Relaxed structures: BaCu2O2

Shear strain was applied to BaCu2O2 between [100] and [001]. The strain is the decrease of the right angle between them, in hundredths of a radian. Only the atoms relaxed in the strained cells.

BaCu2O2 (I41/amd), +1.5% shear strain between [100] and [001], relaxed in HSE06 (our DFT code):
{"group": "C2/m", "cell": {"a": 11.503, "b": 5.754, "c": 5.754, "beta": 119.15}, "sites": [["Ba", "4i", 0.125, 0.5, 0.8733], ["Cu", "2a", 0, 0, 0], ["Cu", "2c", 0, 0, 0.5], ["Cu", "4f", 0.25, 0.25, 0.5], ["O", "4i", 0.1134, 0, 0.8608], ["O", "4i", 0.1367, 0.5, 0.386]]}

BaCu2O2 (I41/amd), +1.5% shear strain between [100] and [001], relaxed in PBEsol (our DFT code):
{"group": "C2/m", "cell": {"a": 11.382, "b": 5.674, "c": 5.674, "beta": 119.04}, "sites": [["Ba", "4i", 0.125, 0.5, 0.8732], ["Cu", "2a", 0, 0, 0], ["Cu", "2c", 0, 0, 0.5], ["Cu", "4f", 0.25, 0.25, 0.5], ["O", "4i", 0.1145, 0, 0.8618], ["O", "4i", 0.1356, 0.5, 0.384]]}

BaCu2O2 (I41/amd), +1.5% shear strain between [100] and [001], relaxed in r2SCAN (our DFT code):
{"group": "C2/m", "cell": {"a": 11.479, "b": 5.73, "c": 5.73, "beta": 119.08}, "sites": [["Ba", "4i", 0.125, 0.5, 0.8733], ["Cu", "2a", 0, 0, 0], ["Cu", "2c", 0, 0, 0.5], ["Cu", "4f", 0.25, 0.25, 0.5], ["O", "4i", 0.1128, 0, 0.8602], ["O", "4i", 0.1372, 0.5, 0.3855]]}

BaCu2O2 (I41/amd), +1.5% shear strain between [100] and [001], relaxed in r2SCAN+D3(BJ) (our DFT code):
{"group": "C2/m", "cell": {"a": 11.446, "b": 5.684, "c": 5.685, "beta": 118.91}, "sites": [["Ba", "4i", 0.125, 0.5, 0.8734], ["Cu", "2a", 0, 0, 0], ["Cu", "2c", 0, 0, 0.5], ["Cu", "4f", 0.25, 0.25, 0.5], ["O", "4i", 0.1138, 0, 0.8611], ["O", "4i", 0.1362, 0.5, 0.3848]]}

BaCu2O2 (I41/amd), +1.5% shear strain between [100] and [001], relaxed in LDA (SIESTA):
{"group": "C2/m", "cell": {"a": 11.348, "b": 5.582, "c": 5.582, "beta": 118.6}, "sites": [["Ba", "4i", 0.125, 0.5, 0.8733], ["Cu", "2a", 0, 0, 0], ["Cu", "2c", 0, 0, 0.5], ["Cu", "4f", 0.25, 0.25, 0.5], ["O", "4i", 0.1166, 0, 0.8638], ["O", "4i", 0.1334, 0.5, 0.3814]]}

BaCu2O2 (I41/amd), +3% shear strain between [100] and [001], relaxed in HSE06 (our DFT code):
{"group": "C2/m", "cell": {"a": 11.428, "b": 5.754, "c": 5.755, "beta": 118.5}, "sites": [["Ba", "4i", 0.125, 0.5, 0.8718], ["Cu", "2a", 0, 0, 0], ["Cu", "2c", 0, 0, 0.5], ["Cu", "4f", 0.25, 0.25, 0.5], ["O", "4i", 0.1134, 0, 0.8584], ["O", "4i", 0.1367, 0.5, 0.3857]]}

BaCu2O2 (I41/amd), +3% shear strain between [100] and [001], relaxed in PBEsol (our DFT code):
{"group": "C2/m", "cell": {"a": 11.308, "b": 5.674, "c": 5.674, "beta": 118.38}, "sites": [["Ba", "4i", 0.125, 0.5, 0.8715], ["Cu", "2a", 0, 0, 0], ["Cu", "2c", 0, 0, 0.5], ["Cu", "4f", 0.25, 0.25, 0.5], ["O", "4i", 0.1145, 0, 0.8591], ["O", "4i", 0.1356, 0.5, 0.3827]]}

BaCu2O2 (I41/amd), +3% shear strain between [100] and [001], relaxed in r2SCAN (our DFT code):
{"group": "C2/m", "cell": {"a": 11.405, "b": 5.73, "c": 5.731, "beta": 118.43}, "sites": [["Ba", "4i", 0.125, 0.5, 0.8717], ["Cu", "2a", 0, 0, 0], ["Cu", "2c", 0, 0, 0.5], ["Cu", "4f", 0.25, 0.25, 0.5], ["O", "4i", 0.1128, 0, 0.8576], ["O", "4i", 0.1372, 0.5, 0.3847]]}

BaCu2O2 (I41/amd), +3% shear strain between [100] and [001], relaxed in r2SCAN+D3(BJ) (our DFT code):
{"group": "C2/m", "cell": {"a": 11.372, "b": 5.684, "c": 5.685, "beta": 118.26}, "sites": [["Ba", "4i", 0.125, 0.5, 0.8718], ["Cu", "2a", 0, 0, 0], ["Cu", "2c", 0, 0, 0.5], ["Cu", "4f", 0.25, 0.25, 0.5], ["O", "4i", 0.1139, 0, 0.8585], ["O", "4i", 0.1362, 0.5, 0.3833]]}

BaCu2O2 (I41/amd), +3% shear strain between [100] and [001], relaxed in LDA (SIESTA):
{"group": "C2/m", "cell": {"a": 11.275, "b": 5.582, "c": 5.583, "beta": 117.94}, "sites": [["Ba", "4i", 0.125, 0.5, 0.8716], ["Cu", "2a", 0, 0, 0], ["Cu", "2c", 0, 0, 0.5], ["Cu", "4f", 0.25, 0.25, 0.5], ["O", "4i", 0.1167, 0, 0.8609], ["O", "4i", 0.1334, 0.5, 0.3794]]}

BaCu2O2 (I41/amd), +4.5% shear strain between [100] and [001], relaxed in HSE06 (our DFT code):
{"group": "C2/m", "cell": {"a": 11.354, "b": 5.754, "c": 5.756, "beta": 117.85}, "sites": [["Ba", "4i", 0.125, 0.5, 0.8702], ["Cu", "2a", 0, 0, 0], ["Cu", "2c", 0, 0, 0.5], ["Cu", "4f", 0.25, 0.25, 0.5], ["O", "4i", 0.1134, 0, 0.8559], ["O", "4i", 0.1366, 0.5, 0.3855]]}

BaCu2O2 (I41/amd), +4.5% shear strain between [100] and [001], relaxed in PBEsol (our DFT code):
{"group": "C2/m", "cell": {"a": 11.235, "b": 5.674, "c": 5.675, "beta": 117.73}, "sites": [["Ba", "4i", 0.1251, 0.5, 0.8699], ["Cu", "2a", 0, 0, 0], ["Cu", "2c", 0, 0, 0.5], ["Cu", "4f", 0.25, 0.25, 0.5], ["O", "4i", 0.1145, 0, 0.8564], ["O", "4i", 0.1356, 0.5, 0.3812]]}

BaCu2O2 (I41/amd), +4.5% shear strain between [100] and [001], relaxed in r2SCAN (our DFT code):
{"group": "C2/m", "cell": {"a": 11.33, "b": 5.73, "c": 5.731, "beta": 117.78}, "sites": [["Ba", "4i", 0.1251, 0.5, 0.8701], ["Cu", "2a", 0, 0, 0], ["Cu", "2c", 0, 0, 0.5], ["Cu", "4f", 0.25, 0.25, 0.5], ["O", "4i", 0.1129, 0, 0.8551], ["O", "4i", 0.1373, 0.5, 0.3836]]}

BaCu2O2 (I41/amd), +4.5% shear strain between [100] and [001], relaxed in r2SCAN+D3(BJ) (our DFT code):
{"group": "C2/m", "cell": {"a": 11.299, "b": 5.684, "c": 5.686, "beta": 117.6}, "sites": [["Ba", "4i", 0.1251, 0.5, 0.8702], ["Cu", "2a", 0, 0, 0], ["Cu", "2c", 0, 0, 0.5], ["Cu", "4f", 0.25, 0.25, 0.5], ["O", "4i", 0.1139, 0, 0.8559], ["O", "4i", 0.1363, 0.5, 0.3817]]}

BaCu2O2 (I41/amd), +4.5% shear strain between [100] and [001], relaxed in LDA (SIESTA):
{"group": "C2/m", "cell": {"a": 11.203, "b": 5.582, "c": 5.583, "beta": 117.28}, "sites": [["Ba", "4i", 0.1251, 0.5, 0.87], ["Cu", "2a", 0, 0, 0], ["Cu", "2c", 0, 0, 0.5], ["Cu", "4f", 0.25, 0.25, 0.5], ["O", "4i", 0.1167, 0, 0.8581], ["O", "4i", 0.1335, 0.5, 0.3777]]}
